Computed properties of KScTi2O6 (P4/mmm)

The starting structure is that of BaTiO3 (Pm-3m), with Ba replaced by equal parts of K and Sc in one ordered arrangement.

Method
PBE: plane-wave DFT, gave the structure
HSE06: hybrid DFT, at the PBE geometry
PET-OMat-S: machine-learned potential, relaxed for itself
r2SCAN: meta-GGA DFT, relaxed for itself

Computing times, on virtual CPUs of a shared Intel Xeon (Granite Rapids) server
Method | k-points | One run
PBE | 8×8×4 | 34 s on 1 CPU
r2SCAN | 8×8×4 | 31 s on 1 CPU
HSE06 | 4×4×2 | 2 min on 1 CPU
PET-OMat-S | n/a | under 1 s on 1 CPU
One run is the wall time to compute the 10-atom cell from scratch, at fixed geometry with those k-points, plus any analysis of its bands, orbitals and charges, which differs between methods.

A machine-learned potential finds that this structure, once disturbed, distorts and gains at least 165 meV per atom. In PBE, the valence edge lies off the points of symmetry and was only roughly located, which at times puts the hole mass 10% or more off.

Structure
The crystal is tetragonal (P4/mmm). Its primitive cell in extended XYZ format, in Å:
10
Lattice="3.8763 0 0 0 3.8763 0 0 0 7.6747" pbc="T T T"
O 0 0 0
O 1.938 0 5.463
O 0 1.938 5.463
O 0 0 3.837
O 1.938 0 2.211
O 0 1.938 2.211
K 1.938 1.938 0
Sc 1.938 1.938 3.837
Ti 0 0 5.732
Ti 0 0 1.943

Ti has 6 O at 1.89 to 1.96 Å.

Stability
At 0 K, PBE finds it unstable, with imaginary vibration at the zone centre (down to 264i cm⁻¹).

Properties
Band gap (eV): PBE gives 1.40, HSE06 gives 2.84, r2SCAN gives 1.80
Formation energy (eV/atom): PBE gives −2.778, r2SCAN gives −3.076
Volume per atom (Å³): PBE gives 11.53, PET-OMat-S gives 11.57, r2SCAN gives 11.26
Bulk modulus (GPa): PET-OMat-S gives 174
Harmonic-mean hole mass (m_e): PBE gives 1.44, r2SCAN gives 1.40
Highest TO phonon at Γ (cm⁻¹): PBE gives 809, PET-OMat-S gives 814

In PBE the gap is indirect; the valence edge is mainly O p; the conduction edge is mainly Ti d and Sc d.